Relaxed structures: BaTiO3

In BaTiO3, one Ti atom in 6 (site 1 of 2) was replaced by Ca, Co or Ru. All runs used one cell of 30 atoms, in which the atoms and the lattice relaxed.

Ca substituting for Ti (site 1 of 2) in BaTiO3 (C2221), 1 in 6, spin-polarized, relaxed in r2SCAN:
{"group": "C2", "cell": {"a": 10.044, "b": 5.889, "c": 14.572, "beta": 90.41}, "sites": [["Ba", "4c", 0.0091, 0.0002, 0.7554], ["Ba", "4c", 0.1603, 0.4915, 0.4032], ["Ba", "4c", 0.1628, 0.5108, 0.0875], ["Ca", "2b", 0, 0.9993, 0.5], ["O", "4c", 0.034, 0.4646, 0.7552], ["O", "4c", 0.0816, 0.2318, 0.9254], ["O", "4c", 0.0816, 0.7336, 0.9197], ["O", "4c", 0.1009, 0.7469, 0.5967], ["O", "4c", 0.1117, 0.2769, 0.5775], ["O", "4c", 0.1537, 0.0146, 0.3893], ["O", "4c", 0.1646, 0.984, 0.0771], ["O", "4c", 0.2279, 0.2742, 0.759], ["O", "4c", 0.2483, 0.7303, 0.7693], ["Ti", "2a", 0, 0.0251, 0], ["Ti", "4c", 0.1769, 0.4992, 0.651], ["Ti", "4c", 0.1786, 0.5291, 0.8502]]}

Ca substituting for Ti (site 1 of 2) in BaTiO3 (C2221), 1 in 6, spin-polarized, relaxed in PBEsol:
{"group": "C2", "cell": {"a": 9.968, "b": 5.831, "c": 14.462, "beta": 90.38}, "sites": [["Ba", "4c", 0.01, 0.9989, 0.7565], ["Ba", "4c", 0.1598, 0.4916, 0.401], ["Ba", "4c", 0.1632, 0.508, 0.0875], ["Ca", "2b", 0, 0.0008, 0.5], ["O", "4c", 0.0326, 0.4638, 0.7541], ["O", "4c", 0.0791, 0.7326, 0.9199], ["O", "4c", 0.0817, 0.2312, 0.9246], ["O", "4c", 0.102, 0.7524, 0.5982], ["O", "4c", 0.1161, 0.2795, 0.5744], ["O", "4c", 0.15, 0.0215, 0.3867], ["O", "4c", 0.1658, 0.9811, 0.0761], ["O", "4c", 0.2292, 0.2717, 0.7584], ["O", "4c", 0.2485, 0.7319, 0.7703], ["Ti", "2a", 0, 0.0202, 0], ["Ti", "4c", 0.1772, 0.525, 0.85], ["Ti", "4c", 0.1782, 0.5003, 0.6513]]}

Ca substituting for Ti (site 1 of 2) in BaTiO3 (C2221), 1 in 6, spin-polarized, relaxed in r2SCAN+rVV10:
{"group": "C2", "cell": {"a": 10.004, "b": 5.85, "c": 14.503, "beta": 90.21}, "sites": [["Ba", "4c", 0.008, 0.9991, 0.7548], ["Ba", "4c", 0.1606, 0.4926, 0.4036], ["Ba", "4c", 0.1632, 0.5099, 0.0885], ["Ca", "2b", 0, 0.9989, 0.5], ["O", "4c", 0.0316, 0.4654, 0.7562], ["O", "4c", 0.0815, 0.7375, 0.9202], ["O", "4c", 0.0825, 0.2358, 0.9254], ["O", "4c", 0.1001, 0.747, 0.5966], ["O", "4c", 0.1095, 0.2751, 0.5789], ["O", "4c", 0.1546, 0.0112, 0.39], ["O", "4c", 0.1645, 0.9864, 0.0772], ["O", "4c", 0.2278, 0.2719, 0.7594], ["O", "4c", 0.2474, 0.7293, 0.7683], ["Ti", "2a", 0, 0.0249, 0], ["Ti", "4c", 0.176, 0.4993, 0.6518], ["Ti", "4c", 0.1773, 0.5276, 0.851]]}

Co substituting for Ti (site 1 of 2) in BaTiO3 (C2221), 1 in 6, spin-polarized, relaxed in r2SCAN:
{"group": "P-3m1", "cell": {"a": 5.72, "c": 13.932}, "sites": [["Ba", "2c", 0, 0, 0.2522], ["Ba", "2d", "1/3", "2/3", 0.0975], ["Ba", "2d", "1/3", "2/3", 0.4054], ["Co", "1b", 0, 0, 0.5], ["O", "6i", 0.0353, 0.5176, 0.7498], ["O", "6i", 0.1652, 0.3305, 0.9193], ["O", "6i", 0.1658, 0.3315, 0.5806], ["Ti", "1a", 0, 0, 0], ["Ti", "2d", "1/3", "2/3", 0.6535], ["Ti", "2d", "1/3", "2/3", 0.8465]]}

Co substituting for Ti (site 1 of 2) in BaTiO3 (C2221), 1 in 6, spin-polarized, relaxed in PBEsol (doubtful):
{"group": "P-3m1", "cell": {"a": 5.652, "c": 13.759}, "sites": [["Ba", "2c", 0, 0, 0.2551], ["Ba", "2d", "1/3", "2/3", 0.0984], ["Ba", "2d", "1/3", "2/3", 0.4064], ["Co", "1b", 0, 0, 0.5], ["O", "6i", 0.0331, 0.5165, 0.7471], ["O", "6i", 0.1623, 0.3246, 0.5775], ["O", "6i", 0.1653, 0.3307, 0.9184], ["Ti", "1a", 0, 0, 0], ["Ti", "2d", "1/3", "2/3", 0.6499], ["Ti", "2d", "1/3", "2/3", 0.8447]]}

Co substituting for Ti (site 1 of 2) in BaTiO3 (C2221), 1 in 6, spin-polarized, relaxed in r2SCAN+rVV10:
{"group": "P-3m1", "cell": {"a": 5.7, "c": 13.888}, "sites": [["Ba", "2c", 0, 0, 0.2523], ["Ba", "2d", "1/3", "2/3", 0.0975], ["Ba", "2d", "1/3", "2/3", 0.4053], ["Co", "1b", 0, 0, 0.5], ["O", "6i", 0.034, 0.517, 0.7497], ["O", "6i", 0.1653, 0.3305, 0.9193], ["O", "6i", 0.1657, 0.3313, 0.5804], ["Ti", "1a", 0, 0, 0], ["Ti", "2d", "1/3", "2/3", 0.6533], ["Ti", "2d", "1/3", "2/3", 0.8465]]}

Ru substituting for Ti (site 1 of 2) in BaTiO3 (C2221), 1 in 6, spin-polarized, relaxed in r2SCAN:
{"group": "C2", "cell": {"a": 9.92, "b": 5.743, "c": 13.952, "beta": 90.15}, "sites": [["Ba", "4c", 0.0007, 0.9999, 0.2508], ["Ba", "4c", 0.166, 0.4926, 0.9027], ["Ba", "4c", 0.1669, 0.5025, 0.5963], ["O", "4c", 0.0185, 0.5007, 0.2506], ["O", "4c", 0.0818, 0.7549, 0.0807], ["O", "4c", 0.0834, 0.2507, 0.081], ["O", "4c", 0.0841, 0.7517, 0.4193], ["O", "4c", 0.0842, 0.2535, 0.4194], ["O", "4c", 0.165, 0.002, 0.5804], ["O", "4c", 0.1652, 0.0007, 0.9197], ["O", "4c", 0.2419, 0.723, 0.2508], ["O", "4c", 0.2422, 0.2774, 0.2487], ["Ru", "2b", 0, 0.0037, 0.5], ["Ti", "2a", 0, 0.9855, 0], ["Ti", "4c", 0.1651, 0.5064, 0.346], ["Ti", "4c", 0.1688, 0.4894, 0.1536]]}

Ru substituting for Ti (site 1 of 2) in BaTiO3 (C2221), 1 in 6, spin-polarized, relaxed in PBEsol:
{"group": "C2", "cell": {"a": 9.854, "b": 5.692, "c": 13.862, "beta": 90.01}, "sites": [["Ba", "4c", 0, 0.0003, 0.7494], ["Ba", "4c", 0.1666, 0.5051, 0.0977], ["Ba", "4c", 0.1667, 0.4983, 0.4031], ["O", "4c", 0.0166, 0.4994, 0.7498], ["O", "4c", 0.0823, 0.2461, 0.9191], ["O", "4c", 0.0829, 0.7506, 0.9193], ["O", "4c", 0.0831, 0.2478, 0.5804], ["O", "4c", 0.0832, 0.7487, 0.5805], ["O", "4c", 0.1651, 0.9993, 0.0808], ["O", "4c", 0.1663, 0.9985, 0.4196], ["O", "4c", 0.2419, 0.2743, 0.7492], ["O", "4c", 0.242, 0.725, 0.7504], ["Ru", "2b", 0, 0.9977, 0.5], ["Ti", "2a", 0, 0.0096, 0], ["Ti", "4c", 0.1666, 0.4959, 0.6537], ["Ti", "4c", 0.1669, 0.507, 0.8463]]}

Ru substituting for Ti (site 1 of 2) in BaTiO3 (C2221), 1 in 6, spin-polarized, relaxed in r2SCAN+rVV10:
{"group": "C2", "cell": {"a": 9.885, "b": 5.719, "c": 13.905, "beta": 90.17}, "sites": [["Ba", "4c", 0.0006, 0.9999, 0.2507], ["Ba", "4c", 0.1662, 0.495, 0.9027], ["Ba", "4c", 0.1668, 0.5017, 0.5964], ["O", "4c", 0.0175, 0.5004, 0.2505], ["O", "4c", 0.082, 0.7542, 0.0808], ["O", "4c", 0.083, 0.2497, 0.0808], ["O", "4c", 0.0841, 0.7511, 0.4194], ["O", "4c", 0.0842, 0.2528, 0.4194], ["O", "4c", 0.1652, 0.0014, 0.5804], ["O", "4c", 0.1653, 0.0005, 0.9198], ["O", "4c", 0.242, 0.7238, 0.2504], ["O", "4c", 0.2422, 0.2764, 0.249], ["Ru", "2b", 0, 0.0025, 0.5], ["Ti", "2a", 0, 0.9899, 0], ["Ti", "4c", 0.1652, 0.5043, 0.3461], ["Ti", "4c", 0.1683, 0.4926, 0.1535]]}
